Relaxed structures: MoN

Films of MoN with (10-10) faces were cut to different thicknesses. Each has the bulk's composition, and bare surfaces. The in-plane lattice was held at the bulk's, and all atoms relaxed.

The (10-10) surface of MoN (P63/mmc), 5.0 Å film, relaxed in PBEsol (Quantum ESPRESSO):
8
Lattice="5.4327 0 0 0 2.8915 0 0 0 17.1822" pbc="T T F"
N 0 1.446 6.773
N 2.716 1.446 6.773
Mo 1.358 0 7.348
Mo 4.075 0 7.347
Mo 1.358 1.446 9.835
Mo 4.075 1.446 9.834
N 0 0 10.409
N 2.716 0 10.409

The (10-10) surface of MoN (P63/mmc), 7.5 Å film, relaxed in PBEsol (Quantum ESPRESSO):
12
Lattice="5.4327 0 0 0 2.8915 0 0 0 19.6915" pbc="T T F"
Mo 4.075 0 6.705
N 2.744 1.446 7.404
N 5.405 1.446 7.404
Mo 1.358 0 8.105
Mo 4.075 1.446 9.053
N 0 0 9.846
N 2.716 0 9.846
Mo 1.358 1.446 10.638
Mo 4.075 0 11.587
N 0.027 1.446 12.287
N 2.689 1.446 12.287
Mo 1.358 0 12.987

The (10-10) surface of MoN (P63/mmc), 10.0 Å film, relaxed in PBEsol (Quantum ESPRESSO):
16
Lattice="5.4327 0 0 0 2.8915 0 0 0 22.2008" pbc="T T F"
Mo 4.075 0 6.705
N 2.737 1.446 7.399
N 5.412 1.446 7.399
Mo 1.358 0 8.104
Mo 4.075 1.446 9.042
N 2.719 0 9.884
N 5.43 0 9.884
Mo 1.358 1.446 10.647
Mo 4.075 0 11.554
N 0.002 1.446 12.317
N 2.714 1.446 12.317
Mo 1.358 0 13.158
Mo 4.075 1.446 14.096
N 0.02 0 14.802
N 2.696 0 14.802
Mo 1.358 1.446 15.495
